Relaxed structures: YScAlInN4

One point defect at a time was put into YScAlInN4: Sc-on-Al antisite; Sc vacancy; Y-on-Sc antisite. The perfect cell has 32 atoms. Its lattice was held, and the atoms relaxed.

YScAlInN4 (P2/m), relaxed in r2SCAN (VASP):
{"group": "P2/m", "cell": {"a": 5.459, "b": 3.244, "c": 5.608, "beta": 109.31}, "sites": [["Al", "1a", 0, 0, 0], ["In", "1f", 0, 0.5, 0.5], ["N", "2m", 0.2419, 0, 0.7726], ["N", "2n", 0.2337, 0.5, 0.2248], ["Sc", "1e", 0.5, 0.5, 0], ["Y", "1g", 0.5, 0, 0.5]]}

YScAlInN4 (P2/m), relaxed in vdW-DF3-opt2 (Quantum ESPRESSO):
{"group": "P2/m", "cell": {"a": 5.444, "b": 3.246, "c": 5.616, "beta": 109.4}, "sites": [["Al", "1a", 0, 0, 0], ["In", "1f", 0, 0.5, 0.5], ["N", "2m", 0.2438, 0, 0.7736], ["N", "2n", 0.2352, 0.5, 0.2245], ["Sc", "1e", 0.5, 0.5, 0], ["Y", "1g", 0.5, 0, 0.5]]}

A neutral Sc-on-Al antisite in YScAlInN4 (P2/m), 32-atom cell, relaxed in r2SCAN (VASP):
{"group": "C2/m", "cell": {"a": 12.808, "b": 6.489, "c": 9.028, "beta": 91.64}, "sites": [["Al", "2b", 0, 0.5, 0], ["Al", "4i", 0.2498, 0.5, 0.5002], ["In", "8j", 0.125, 0.2511, 0.749], ["N", "4i", 0.0035, 0.5, 0.2346], ["N", "4i", 0.0061, 0, 0.245], ["N", "4i", 0.2464, 0, 0.2662], ["N", "4i", 0.248, 0.5, 0.2665], ["N", "8j", 0.1178, 0.2574, 0.0058], ["N", "8j", 0.1358, 0.2518, 0.4957], ["Sc", "2a", 0, 0, 0], ["Sc", "8j", 0.1265, 0.2507, 0.2526], ["Y", "2c", 0, 0, 0.5], ["Y", "2d", 0, 0.5, 0.5], ["Y", "4i", 0.2497, 0.5, 0.9997]]}

A neutral Sc-on-Al antisite in YScAlInN4 (P2/m), 32-atom cell, relaxed in PBEsol (VASP):
{"group": "C2/m", "cell": {"a": 12.729, "b": 6.465, "c": 8.992, "beta": 91.85}, "sites": [["Al", "2b", 0, 0.5, 0], ["Al", "4i", 0.2499, 0.5, 0.5002], ["In", "8j", 0.1248, 0.2508, 0.7492], ["N", "4i", 0.0039, 0.5, 0.2348], ["N", "4i", 0.0069, 0, 0.2447], ["N", "4i", 0.2461, 0, 0.2654], ["N", "4i", 0.2477, 0.5, 0.2658], ["N", "8j", 0.118, 0.2565, 0.0068], ["N", "8j", 0.1354, 0.2516, 0.495], ["Sc", "2a", 0, 0, 0], ["Sc", "8j", 0.1265, 0.2504, 0.2521], ["Y", "2c", 0, 0, 0.5], ["Y", "2d", 0, 0.5, 0.5], ["Y", "4i", 0.2497, 0.5, 0.9996]]}

A neutral Sc vacancy in YScAlInN4 (P2/m), 32-atom cell, spin-polarized, relaxed in r2SCAN (VASP):
{"group": "C2/m", "cell": {"a": 12.808, "b": 6.489, "c": 9.028, "beta": 91.64}, "sites": [["Al", "8j", 0.1263, 0.2462, 0.249], ["In", "2c", 0, 0, 0.5], ["In", "2d", 0, 0.5, 0.5], ["In", "4i", 0.2394, 0, 0.0036], ["N", "4i", 0.0113, 0.5, 0.2458], ["N", "4i", 0.0176, 0, 0.2559], ["N", "4i", 0.2422, 0, 0.2555], ["N", "4i", 0.2439, 0.5, 0.255], ["N", "8j", 0.1275, 0.2645, 0.0217], ["N", "8j", 0.1292, 0.2511, 0.4863], ["Sc", "2b", 0, 0.5, 0], ["Sc", "4i", 0.2495, 0.5, 0.5007], ["Y", "8j", 0.1198, 0.2464, 0.7563]]}

A neutral Sc vacancy in YScAlInN4 (P2/m), 32-atom cell, spin-polarized, relaxed in PBEsol (VASP) (doubtful):
{"group": "C2/m", "cell": {"a": 12.729, "b": 6.465, "c": 8.992, "beta": 91.85}, "sites": [["Al", "8j", 0.1266, 0.2462, 0.2486], ["In", "2c", 0, 0, 0.5], ["In", "2d", 0, 0.5, 0.5], ["In", "4i", 0.2399, 0, 0.0033], ["N", "4i", 0.0116, 0.5, 0.2453], ["N", "4i", 0.017, 0, 0.256], ["N", "4i", 0.2424, 0, 0.2567], ["N", "4i", 0.2447, 0.5, 0.2569], ["N", "8j", 0.1277, 0.2658, 0.0208], ["N", "8j", 0.13, 0.2516, 0.4871], ["Sc", "2b", 0, 0.5, 0], ["Sc", "4i", 0.2495, 0.5, 0.5004], ["Y", "8j", 0.1198, 0.2459, 0.7571]]}

A neutral Y-on-Sc antisite in YScAlInN4 (P2/m), 32-atom cell, relaxed in r2SCAN (VASP):
{"group": "C2/m", "cell": {"a": 12.808, "b": 6.489, "c": 9.028, "beta": 91.64}, "sites": [["Al", "8j", 0.1259, 0.2558, 0.2534], ["In", "2c", 0, 0, 0.5], ["In", "2d", 0, 0.5, 0.5], ["In", "4i", 0.2499, 0, 0.0002], ["N", "4i", 0.0089, 0, 0.2538], ["N", "4i", 0.0112, 0.5, 0.2464], ["N", "4i", 0.2388, 0, 0.2554], ["N", "4i", 0.2402, 0.5, 0.2568], ["N", "8j", 0.1246, 0.2575, 0.0154], ["N", "8j", 0.1293, 0.2524, 0.4848], ["Sc", "2b", 0, 0.5, 0], ["Sc", "4i", 0.2485, 0, 0.4983], ["Y", "2a", 0, 0, 0], ["Y", "8j", 0.1263, 0.2514, 0.7473]]}

A neutral Y-on-Sc antisite in YScAlInN4 (P2/m), 32-atom cell, relaxed in PBEsol (VASP):
{"group": "C2/m", "cell": {"a": 12.729, "b": 6.465, "c": 8.992, "beta": 91.85}, "sites": [["Al", "8j", 0.1258, 0.2551, 0.2534], ["In", "2c", 0, 0, 0.5], ["In", "2d", 0, 0.5, 0.5], ["In", "4i", 0.2498, 0, 0.0001], ["N", "4i", 0.0088, 0, 0.2532], ["N", "4i", 0.0107, 0.5, 0.2456], ["N", "4i", 0.239, 0, 0.2561], ["N", "4i", 0.2407, 0.5, 0.2575], ["N", "8j", 0.1241, 0.2576, 0.0149], ["N", "8j", 0.1299, 0.2523, 0.4855], ["Sc", "2b", 0, 0.5, 0], ["Sc", "4i", 0.2485, 0, 0.4986], ["Y", "2a", 0, 0, 0], ["Y", "8j", 0.1264, 0.2514, 0.7473]]}

A neutral Y-on-Sc antisite in YScAlInN4 (P2/m), 32-atom cell, relaxed in vdW-DF3-opt2 (Quantum ESPRESSO):
{"group": "C2/m", "cell": {"a": 12.785, "b": 6.492, "c": 9.027, "beta": 91.88}, "sites": [["Al", "8j", 0.1259, 0.2553, 0.2535], ["In", "2c", 0, 0, 0.5], ["In", "2d", 0, 0.5, 0.5], ["In", "4i", 0.2499, 0, 0.0001], ["N", "4i", 0.0088, 0, 0.2534], ["N", "4i", 0.0108, 0.5, 0.2455], ["N", "4i", 0.239, 0, 0.2562], ["N", "4i", 0.2406, 0.5, 0.2577], ["N", "8j", 0.124, 0.258, 0.015], ["N", "8j", 0.1301, 0.2524, 0.4853], ["Sc", "2b", 0, 0.5, 0], ["Sc", "4i", 0.2485, 0, 0.4985], ["Y", "2a", 0, 0, 0], ["Y", "8j", 0.1264, 0.2515, 0.7473]]}
